Relaxed structures: CdZnSeTe

Biaxial strain was applied to CdZnSeTe in the (0001) plane. Positive strain is tensile. Indices refer to the conventional cell of the ordered crystal (P3m1). The atoms and the rest of the lattice relaxed, so that the only stress is the imposed one.

CdZnSeTe (P3m1), -1% biaxial strain in the (0001) plane, relaxed in PBEsol (VASP):
{"group": "P3m1", "cell": {"a": 4.221, "c": 7.182}, "sites": [["Cd", "1a", 0, 0, 0.4747], ["Se", "1a", 0, 0, 0.1104], ["Te", "1b", "1/3", "2/3", 0.6488], ["Zn", "1b", "1/3", "2/3", 0.0141]]}

CdZnSeTe (P3m1), -0.5% biaxial strain in the (0001) plane, relaxed in PBEsol (VASP):
{"group": "P3m1", "cell": {"a": 4.243, "c": 7.157}, "sites": [["Cd", "1a", 0, 0, 0.4757], ["Se", "1a", 0, 0, 0.1098], ["Te", "1b", "1/3", "2/3", 0.6479], ["Zn", "1b", "1/3", "2/3", 0.0147]]}

CdZnSeTe (P3m1), +0.5% biaxial strain in the (0001) plane, relaxed in PBEsol (VASP):
{"group": "P3m1", "cell": {"a": 4.285, "c": 7.107}, "sites": [["Cd", "1a", 0, 0, 0.4776], ["Se", "1a", 0, 0, 0.1087], ["Te", "1b", "1/3", "2/3", 0.646], ["Zn", "1b", "1/3", "2/3", 0.0157]]}

CdZnSeTe (P3m1), +1% biaxial strain in the (0001) plane, relaxed in PBEsol (VASP):
{"group": "P3m1", "cell": {"a": 4.307, "c": 7.083}, "sites": [["Cd", "1a", 0, 0, 0.4786], ["Se", "1a", 0, 0, 0.1081], ["Te", "1b", "1/3", "2/3", 0.6451], ["Zn", "1b", "1/3", "2/3", 0.0162]]}

CdZnSeTe (P3m1), +1% biaxial strain in the (0001) plane, other dimensions held, relaxed in PBEsol (VASP):
{"group": "P3m1", "cell": {"a": 4.307, "c": 7.132}, "sites": [["Cd", "1a", 0, 0, 0.4782], ["Se", "1a", 0, 0, 0.109], ["Te", "1b", "1/3", "2/3", 0.6454], ["Zn", "1b", "1/3", "2/3", 0.0153]]}
